Relaxed structures: Ba2Cd2As3

In Ba2Cd2As3, one Cd atom in 12 (site 2 of 2) was replaced by Al, Cu or Zn. All runs used one cell of 42 atoms, in which the atoms and the lattice relaxed.

Ba2Cd2As3 (C2/m), relaxed in r2SCAN+SOC (our DFT code):
{"group": "C2/m", "cell": {"a": 17.327, "b": 4.584, "c": 12.816, "beta": 126.66}, "sites": [["As", "4i", 0.0717, 0.5, 0.6167], ["As", "4i", 0.1149, 0, 0.9604], ["As", "4i", 0.1514, 0.5, 0.2987], ["Ba", "4i", 0.1075, 0, 0.4521], ["Ba", "4i", 0.2313, 0, 0.832], ["Cd", "4i", 0.041, 0.5, 0.8146], ["Cd", "4i", 0.0893, 0, 0.1513]]}

Ba2Cd2As3 (C2/m), relaxed in HSEsol (VASP):
{"group": "C2/m", "cell": {"a": 17.085, "b": 4.523, "c": 12.634, "beta": 126.64}, "sites": [["As", "4i", 0.0721, 0.5, 0.6166], ["As", "4i", 0.1164, 0, 0.9613], ["As", "4i", 0.1517, 0.5, 0.2998], ["Ba", "4i", 0.1076, 0, 0.4521], ["Ba", "4i", 0.2313, 0, 0.8315], ["Cd", "4i", 0.0417, 0.5, 0.8146], ["Cd", "4i", 0.0891, 0, 0.1513]]}

Ba2Cd2As3 (C2/m), relaxed in HSE06 (our DFT code):
{"group": "C2/m", "cell": {"a": 17.312, "b": 4.577, "c": 12.805, "beta": 126.56}, "sites": [["As", "4i", 0.0714, 0.5, 0.6163], ["As", "4i", 0.116, 0, 0.9614], ["As", "4i", 0.1517, 0.5, 0.2993], ["Ba", "4i", 0.1077, 0, 0.4527], ["Ba", "4i", 0.231, 0, 0.8317], ["Cd", "4i", 0.0409, 0.5, 0.8154], ["Cd", "4i", 0.0895, 0, 0.1518]]}

Al substituting for Cd (site 2 of 2) in Ba2Cd2As3 (C2/m), 1 in 12, relaxed in r2SCAN (our DFT code):
42
Lattice="-8.6321 -6.8276 -0.0175 8.6321 -6.8276 0.0175 1.0253 6.8276 10.3677" pbc="T T T"
As -2.288 -4.552 0.431
As -2.25 -9.225 0.466
As 6.382 -6.706 0.483
Cd 0.402 -9.038 1.563
Cd 0.371 -4.552 1.556
Cd 0.402 -0.065 1.563
Ba 3.359 -6.799 1.729
Ba -5.295 -4.552 1.735
Ba 3.359 -2.305 1.729
Al 6.543 -4.552 1.917
Cd -2.127 -6.846 1.957
Cd -2.127 -2.257 1.957
As 0.195 -11.379 2.987
As 0.347 -6.812 3.123
As 0.347 -2.291 3.123
As 4.722 -4.552 3.695
As -4.178 -6.822 3.966
As -4.178 -2.282 3.966
Ba -1.588 -4.552 4.697
Ba 7.033 -2.28 4.743
Ba -1.599 0.004 4.726
Ba 2.666 -6.772 5.662
Ba -6.069 -4.552 5.655
Ba 2.666 -2.331 5.662
As -3.483 -2.285 6.374
As 5.149 0.009 6.392
As 5.153 -4.552 6.531
As 0.688 -4.552 7.263
As 0.666 -0.026 7.276
As 0.666 4.577 7.276
Cd -5.512 -2.268 8.426
Cd 3.12 -0.008 8.444
Cd 3.19 -4.552 8.478
Ba -2.362 -4.552 8.575
Ba -2.348 -0.002 8.638
Ba 6.284 -2.274 8.656
Cd 0.651 -6.795 8.803
Cd 0.651 -2.309 8.803
Cd 0.626 2.276 8.795
As 3.289 2.276 9.939
As 3.318 -2.262 9.991
As -5.314 -0.014 9.973

Al substituting for Cd (site 2 of 2) in Ba2Cd2As3 (C2/m), 1 in 12, relaxed in PBEsol (our DFT code):
42
Lattice="-8.4996 -6.7666 -0.0022 8.4996 -6.7666 0.0022 0.9917 6.7666 10.1696" pbc="T T T"
As -2.275 -4.511 0.405
As -2.238 -9.133 0.48
As 6.262 -6.655 0.483
Cd 0.394 -8.966 1.532
Cd 0.356 -4.511 1.521
Cd 0.394 -0.056 1.532
Ba 3.3 -6.749 1.708
Ba -5.211 -4.511 1.707
Ba 3.3 -2.273 1.708
Cd -2.137 -6.772 1.919
Al 6.425 -4.511 1.903
Cd -2.137 -2.251 1.919
As 0.211 -11.278 2.972
As 0.334 -6.749 3.074
As 0.334 -2.273 3.074
As 4.571 -4.511 3.722
As -4.15 -6.759 3.883
As -4.15 -2.263 3.883
Ba -1.581 -4.511 4.59
Ba 6.929 -2.232 4.607
Ba -1.57 -0.024 4.605
Ba 2.597 -6.737 5.576
Ba -5.979 -4.511 5.578
Ba 2.597 -2.285 5.576
As 5.125 -4.511 6.314
As -3.41 -2.264 6.274
As 5.09 0.008 6.276
As 0.66 -4.511 7.107
As 0.645 -0.026 7.123
As 0.645 4.537 7.123
Cd 3.146 -4.511 8.276
Cd -5.399 -2.255 8.268
Cd 3.101 0 8.27
Ba -2.341 -4.511 8.425
Ba 6.174 -2.241 8.465
Ba -2.326 -0.015 8.462
Cd 0.626 -6.736 8.645
Cd 0.626 -2.286 8.645
Cd 0.606 2.256 8.625
As 3.266 -2.249 9.777
As -5.233 -0.007 9.775
As 3.244 2.256 9.758

Al substituting for Cd (site 2 of 2) in Ba2Cd2As3 (C2/m), 1 in 12, relaxed in r2SCAN+SOC (our DFT code):
42
Lattice="-8.6309 -6.8256 -0.0188 8.6309 -6.8256 0.0188 1.0267 6.8256 10.37" pbc="T T T"
As -2.285 -4.55 0.432
As -2.248 -9.222 0.465
As 6.383 -6.705 0.484
Cd 0.402 -9.036 1.562
Cd 0.371 -4.55 1.556
Cd 0.402 -0.065 1.562
Ba 3.358 -6.798 1.729
Ba -5.293 -4.55 1.735
Ba 3.358 -2.303 1.729
Al 6.544 -4.55 1.916
Cd -2.125 -6.845 1.957
Cd -2.125 -2.256 1.957
As 0.197 -11.376 2.987
As 0.348 -6.811 3.124
As 0.348 -2.29 3.124
As 4.721 -4.55 3.689
As -4.176 -6.82 3.966
As -4.176 -2.281 3.966
Ba -1.587 -4.55 4.697
Ba 7.032 -2.281 4.745
Ba -1.599 0.006 4.726
Ba 2.667 -6.769 5.665
Ba -6.066 -4.55 5.656
Ba 2.667 -2.332 5.665
As -3.483 -2.284 6.376
As 5.148 0.009 6.394
As 5.152 -4.55 6.541
As 0.689 -4.55 7.265
As 0.667 -0.026 7.277
As 0.667 4.576 7.277
Cd -5.511 -2.267 8.427
Cd 3.12 -0.009 8.445
Cd 3.188 -4.55 8.484
Ba -2.361 -4.55 8.575
Ba -2.346 -0.003 8.641
Ba 6.285 -2.273 8.659
Cd 0.653 -6.793 8.805
Cd 0.653 -2.307 8.805
Cd 0.628 2.275 8.798
As 3.288 2.275 9.94
As 3.317 -2.261 9.993
As -5.314 -0.014 9.974

Al substituting for Cd (site 2 of 2) in Ba2Cd2As3 (C2/m), 1 in 12, relaxed in HSE06 (our DFT code):
42
Lattice="-8.624 -6.8208 -0.0241 8.624 -6.8208 0.0241 1.0323 6.8208 10.3629" pbc="T T T"
As -2.297 -4.547 0.418
As -2.253 -9.217 0.466
As 6.371 -6.699 0.49
Cd 0.404 -9.032 1.564
Cd 0.372 -4.547 1.559
Cd 0.404 -0.062 1.564
Ba 3.364 -6.791 1.738
Ba -5.282 -4.547 1.731
Ba 3.364 -2.304 1.738
Cd -2.115 -6.834 1.944
Al 6.539 -4.547 1.927
Cd -2.115 -2.26 1.944
As 0.198 -11.368 2.991
As 0.353 -6.805 3.124
As 0.353 -2.29 3.124
As 4.717 -4.547 3.719
As -4.167 -6.814 3.964
As -4.167 -2.28 3.964
Ba -1.582 -4.547 4.7
Ba 7.029 -2.273 4.74
Ba -1.595 0 4.716
Ba -6.055 -4.547 5.644
Ba 2.664 -6.771 5.66
Ba 2.664 -2.323 5.66
As -3.478 -2.283 6.366
As 5.146 0.009 6.39
As 5.147 -4.547 6.501
As 0.691 -4.547 7.256
As 0.667 -0.025 7.268
As 0.667 4.572 7.268
Cd -5.508 -2.268 8.426
Cd 3.116 -0.005 8.45
Cd 3.185 -4.547 8.484
Ba -2.354 -4.547 8.571
Ba 6.278 -2.273 8.643
Ba -2.346 -0.001 8.619
Cd 0.658 -6.789 8.797
Cd 0.658 -2.305 8.797
Cd 0.631 2.274 8.786
As 3.306 2.274 9.945
As 3.335 -2.258 9.994
As -5.289 -0.016 9.97

Zn substituting for Cd (site 2 of 2) in Ba2Cd2As3 (C2/m), 1 in 12, relaxed in r2SCAN (our DFT code):
42
Lattice="-8.6605 -6.8551 0.0008 8.6605 -6.8551 -0.0008 1.0065 6.8551 10.2458" pbc="T T T"
As -2.309 -4.57 0.403
As -2.273 -9.238 0.485
As 6.388 -6.757 0.484
Cd 0.402 -9.124 1.546
Cd 0.38 -4.57 1.542
Cd 0.402 -0.016 1.546
Ba 3.372 -6.834 1.724
Ba -5.308 -4.57 1.72
Ba 3.372 -2.306 1.724
Cd -2.137 -6.87 1.901
Zn 6.639 -4.57 1.887
Cd -2.137 -2.27 1.901
As 0.261 -11.425 3.013
As 0.334 -6.848 3.065
As 0.334 -2.292 3.065
As -4.192 -6.849 3.924
As 4.575 -4.57 3.888
As -4.192 -2.291 3.924
Ba -1.607 -4.57 4.634
Ba 7.044 -2.299 4.6
Ba -1.616 0.014 4.6
Ba 2.611 -6.841 5.607
Ba -6.089 -4.57 5.602
Ba 2.611 -2.299 5.607
As 5.192 -4.57 6.32
As -3.489 -2.287 6.316
As 5.171 0.002 6.315
As 0.669 -4.57 7.186
As 0.658 -0.017 7.188
As 0.658 4.587 7.188
Cd 3.144 -4.57 8.345
Cd -5.531 -2.285 8.337
Cd 3.129 0 8.336
Ba -2.367 -4.57 8.535
Ba 6.305 -2.255 8.533
Ba -2.356 -0.03 8.533
Cd 0.614 -6.839 8.718
Cd 0.614 -2.302 8.718
Cd 0.602 2.285 8.686
As 3.314 -2.28 9.841
As -5.347 -0.005 9.842
As 3.29 2.285 9.831

Zn substituting for Cd (site 2 of 2) in Ba2Cd2As3 (C2/m), 1 in 12, relaxed in PBEsol (our DFT code):
42
Lattice="-8.5228 -6.7802 0.0169 8.5228 -6.7802 -0.0169 0.9715 6.7802 10.086" pbc="T T T"
As -2.291 -4.52 0.393
As -2.256 -9.136 0.481
As 6.267 -6.684 0.464
Cd 0.387 -9.027 1.523
Cd 0.364 -4.52 1.517
Cd 0.387 -0.013 1.523
Ba 3.302 -6.764 1.687
Ba -5.238 -4.52 1.703
Ba 3.302 -2.276 1.687
Cd -2.144 -6.794 1.882
Zn 6.464 -4.52 1.887
Cd -2.144 -2.246 1.882
As 0.248 -11.3 2.987
As 0.318 -6.773 3.034
As 0.318 -2.268 3.034
As 4.475 -4.52 3.805
As -4.161 -6.775 3.864
As -4.161 -2.266 3.864
Ba -1.596 -4.52 4.545
Ba 6.923 -2.269 4.498
Ba -1.599 0.009 4.515
Ba 2.567 -6.766 5.533
Ba -5.998 -4.52 5.544
Ba 2.567 -2.274 5.533
As 5.134 -4.52 6.216
As -3.413 -2.262 6.231
As 5.11 0.002 6.214
As 0.649 -4.52 7.054
As 0.641 -0.019 7.057
As 0.641 4.539 7.057
Cd 3.115 -4.52 8.199
Cd -5.422 -2.261 8.208
Cd 3.101 0.001 8.191
Ba -2.334 -4.52 8.41
Ba 6.2 -2.228 8.392
Ba -2.323 -0.032 8.409
Cd 0.582 2.26 8.547
Cd 0.593 -6.763 8.583
Cd 0.593 -2.277 8.583
As 3.259 -2.256 9.687
As -5.263 -0.004 9.704
As 3.237 2.26 9.678

Zn substituting for Cd (site 2 of 2) in Ba2Cd2As3 (C2/m), 1 in 12, relaxed in r2SCAN+SOC (our DFT code):
42
Lattice="-8.6597 -6.8544 0.0008 8.6597 -6.8544 -0.0008 1.0065 6.8544 10.2457" pbc="T T T"
As -2.307 -4.57 0.404
As -2.271 -9.237 0.485
As 6.389 -6.757 0.484
Cd 0.403 -9.123 1.546
Cd 0.381 -4.57 1.542
Cd 0.403 -0.016 1.546
Ba 3.372 -6.834 1.725
Ba -5.306 -4.57 1.72
Ba 3.372 -2.305 1.725
Cd -2.137 -6.869 1.901
Zn 6.641 -4.57 1.884
Cd -2.137 -2.27 1.901
As 0.261 -11.424 3.012
As 0.334 -6.847 3.064
As 0.334 -2.292 3.064
As -4.191 -6.848 3.923
As 4.573 -4.57 3.889
As -4.191 -2.291 3.923
Ba -1.608 -4.57 4.634
Ba 7.042 -2.299 4.6
Ba -1.618 0.014 4.6
Ba 2.611 -6.841 5.607
Ba -6.088 -4.57 5.602
Ba 2.611 -2.298 5.607
As 5.19 -4.57 6.321
As -3.49 -2.287 6.317
As 5.17 0.002 6.316
As 0.669 -4.57 7.186
As 0.659 -0.016 7.189
As 0.659 4.586 7.189
Cd 3.143 -4.57 8.345
Cd -5.531 -2.286 8.337
Cd 3.129 0.001 8.336
Ba -2.367 -4.57 8.534
Ba 6.304 -2.255 8.532
Ba -2.356 -0.03 8.533
Cd 0.614 -6.838 8.718
Cd 0.614 -2.301 8.718
Cd 0.602 2.285 8.687
As 3.312 -2.279 9.84
As -5.348 -0.005 9.841
As 3.289 2.285 9.831

Zn substituting for Cd (site 2 of 2) in Ba2Cd2As3 (C2/m), 1 in 12, relaxed in HSEsol (VASP):
42
Lattice="-8.5409 -6.7661 -0.0025 8.5409 -6.7661 0.0025 0.9965 6.7661 10.1004" pbc="T T T"
As -2.295 -4.511 0.387
As -2.26 -9.112 0.469
As 6.281 -6.675 0.471
Cd 0.392 -9.009 1.525
Cd 0.371 -4.511 1.519
Cd 0.392 -0.012 1.525
Ba 3.32 -6.749 1.704
Ba -5.238 -4.511 1.699
Ba 3.32 -2.272 1.704
Cd -2.12 -6.779 1.872
Zn 6.515 -4.511 1.881
Cd -2.12 -2.242 1.872
As 0.258 -11.277 2.984
As 0.327 -6.759 3.03
As 0.327 -2.263 3.03
As 4.508 -4.511 3.833
As -4.137 -6.76 3.866
As -4.137 -2.261 3.866
Ba 6.954 -2.265 4.539
Ba -1.587 0.01 4.537
Ba -1.579 -4.511 4.567
Ba 2.576 -6.752 5.527
Ba -6.004 -4.511 5.518
Ba 2.576 -2.269 5.527
As 5.133 -4.511 6.229
As -3.43 -2.258 6.224
As 5.111 0.002 6.227
As 0.667 -4.511 7.074
As 0.657 -0.017 7.075
As 0.657 4.528 7.075
Cd 3.117 -4.511 8.226
Cd -5.438 -2.256 8.215
Cd 3.103 0.001 8.217
Ba -2.326 -4.511 8.408
Ba 6.225 -2.225 8.409
Ba -2.316 -0.03 8.406
Cd 0.613 -6.751 8.594
Cd 0.613 -2.271 8.594
Cd 0.601 2.255 8.561
As 3.289 -2.251 9.709
As -5.252 -0.005 9.707
As 3.267 2.255 9.7

Zn substituting for Cd (site 2 of 2) in Ba2Cd2As3 (C2/m), 1 in 12, relaxed in HSE06 (our DFT code):
42
Lattice="-8.6525 -6.8455 -0.0061 8.6525 -6.8455 0.0061 1.0137 6.8455 10.254" pbc="T T T"
As -2.315 -4.564 0.392
As -2.28 -9.216 0.468
As 6.373 -6.757 0.474
Cd 0.402 -9.113 1.553
Cd 0.383 -4.564 1.551
Cd 0.402 -0.015 1.553
Ba 3.373 -6.827 1.732
Ba -5.296 -4.564 1.721
Ba 3.373 -2.301 1.732
Cd -2.124 -6.858 1.892
Zn 6.643 -4.564 1.88
Cd -2.124 -2.27 1.892
As 0.27 -11.409 3.025
As 0.337 -6.839 3.073
As 0.337 -2.288 3.073
As -4.18 -6.84 3.927
As 4.569 -4.564 3.903
As -4.18 -2.288 3.927
Ba -1.603 -4.564 4.643
Ba 7.038 -2.296 4.614
Ba -1.615 0.014 4.608
Ba 2.613 -6.833 5.608
Ba -6.075 -4.564 5.596
Ba 2.613 -2.295 5.608
As 5.186 -4.564 6.326
As -3.484 -2.284 6.315
As 5.169 0.002 6.321
As 0.673 -4.564 7.186
As 0.662 -0.015 7.187
As 0.662 4.578 7.187
Cd -5.528 -2.283 8.348
Cd 3.139 -4.564 8.363
Cd 3.124 0.001 8.354
Ba -2.36 -4.564 8.535
Ba 6.302 -2.255 8.538
Ba -2.351 -0.027 8.532
Cd 0.621 -6.831 8.717
Cd 0.621 -2.296 8.717
Cd 0.61 2.282 8.689
As 3.328 -2.276 9.861
As -5.324 -0.005 9.855
As 3.307 2.282 9.852
